Sr2CuPbTe4 (P2/m)

This crystal was derived from Sr2CaPbTe4 (P2/m) by replacing Ca by Cu.

We optimised the atoms and lattice with plane-wave r2SCAN in our DFT code, keeping the symmetry. For comparison we relaxed it with PBEsol (our DFT code), the machine-learned potential PET-OMat-S and optPBE-vdW (VASP).

Computing times, on virtual CPUs of a shared AMD EPYC server
Method | k-points | One run
r2SCAN (our DFT code) | 5×8×5 | 2.5 min on 1 CPU
PBEsol (our DFT code) | 5×8×5 | 95 s on 1 CPU
optPBE-vdW (VASP) | 5×8×5 | not given
r2SCAN (our DFT code, second run) | 5×8×5 | 2.1 min on 1 CPU
HSE06 (our DFT code) | 5×8×5 | 2.3 min on 8 CPUs
PET-OMat-S | n/a | under 1 s on 1 CPU
One run is the wall time to compute the 8-atom cell from scratch, at fixed geometry with those k-points, plus any analysis of its bands, orbitals and charges, which differs between methods.

optPBE-vdW is a nonlocal van der Waals functional whose exchange was fitted to molecular dimers. The density of states is a broadened average over interpolated bands, and can be 20% or more from the value at the Fermi level itself.

Property | Method and value
Formation energy (eV/atom) | r2SCAN gives −0.934, PBEsol gives −0.743, PET-OMat-S gives −0.791, optPBE-vdW gives −0.829
Volume per atom (Å³) | r2SCAN gives 33.88, PBEsol gives 32.15, PET-OMat-S gives 34.33, optPBE-vdW gives 34.61
Bulk modulus (GPa) | PBEsol gives 35, PET-OMat-S gives 31
Density of states at E_F (states/eV per atom) | r2SCAN gives 0.57, PBEsol gives 0.60, optPBE-vdW gives 0.64
Shear modulus (GPa) | PBEsol gives 17, PET-OMat-S gives 16
Debye temperature from elasticity (K) | PBEsol gives 175, PET-OMat-S gives 169

It has no band gap in r2SCAN. It has none in HSE06 either.

At 0 K, r2SCAN finds no imaginary vibration at the zone centre, though PBEsol finds it unstable, with imaginary vibration at the zone centre (down to 35i cm⁻¹).

The crystal is monoclinic (P2/m). Its primitive cell in extended XYZ format, in Å:
8
Lattice="-2.8923 0 -7.6486 0 4.3561 0 8.2055 0 0.1842" pbc="T T T"
Cu -1.446 2.178 -3.824
Sr 0 0 0
Sr 4.103 2.178 0.092
Te 5.681 0 -2.207
Te -0.367 0 -5.258
Te 1.489 2.178 -1.78
Te 3.824 2.178 -5.684
Pb 2.657 0 -3.732